SrTlGaP2 (C2/m)

This crystal was modelled from SrIn2P2 (R-3m) by replacing In by Ga, then replacing 50% of the Ga by Tl in an ordered pattern.

Our DFT code relaxed the cell in r2SCAN, with our DFT code's soft PAW datasets, plane waves to 500 eV, Gaussian smearing of 0.1 eV. A copy was also relaxed with the hybrid HSE06 (our DFT code) and PBEsol (our DFT code).

Computing times, on virtual CPUs of a shared AMD EPYC server
Method | k-points | One run
r2SCAN (our DFT code) | 9×5×9 | 2.4 min on 1 CPU
r2SCAN (VASP) | 9×5×9 | not given
PBEsol (our DFT code) | 9×5×9 | 2.1 min on 1 CPU
r2SCAN (our DFT code, second run) | 9×5×9 | 85 s on 1 CPU
HSE06 (our DFT code) | 9×5×9 | 53 s on 16 CPUs
r2SCAN50+SOC (our DFT code) | 5×3×5 | 3.1 min on 16 CPUs
One run is the wall time to compute the 10-atom cell from scratch, at fixed geometry with those k-points, plus any analysis of its bands, orbitals and charges, which differs between methods. Semilocal runs correct the energies, forces and stresses of r2SCAN50+SOC (our DFT code) for a coarse k-mesh, and a single run's time leaves them out.

Spin-orbit coupling is left out of the properties listed below, though the crystal holds Tl. The formation energy's elemental references include orthorhombic P.

The crystal is monoclinic (C2/m). Its primitive cell in extended XYZ format, in Å:
10
Lattice="2.0182 -3.4956 0 6.1171 3.5317 -0.0225 -2.0527 1.1453 8.7772" pbc="T T T"
P -0.066 -0.038 6.815
P 4.086 0.028 6.745
P 6.148 1.219 1.939
P 1.997 1.153 2.01
Sr 0 0 0
Sr 4.068 0.018 -0.011
Tl 4.134 2.387 3.338
Tl 1.949 -1.205 5.417
Ga 1.984 -1.185 2.761
Ga 4.098 2.366 5.994

At 0 K, r2SCAN finds no imaginary vibration at the zone centre. Its r2SCAN energy of mixing from SrGa2P2 and SrTl2P2 in the R-3m structure is −6 meV/atom.

Band gap (eV): r2SCAN gives 0.12, HSE06 gives 0.36, PBEsol gives 0.00
Formation energy (eV/atom): r2SCAN gives −0.641, HSE06 gives −0.593, PBEsol gives −0.528
Volume per atom (Å³): r2SCAN gives 25.01, HSE06 gives 24.92, PBEsol gives 24.36
Harmonic-mean electron mass (m_e): HSE06 gives 0.071

The r2SCAN gap is so narrow that the bands may be crossed or inverted. Local-orbital vdW-DF2 in the program SIESTA disagrees on the volume per atom, giving 28.58 Å³.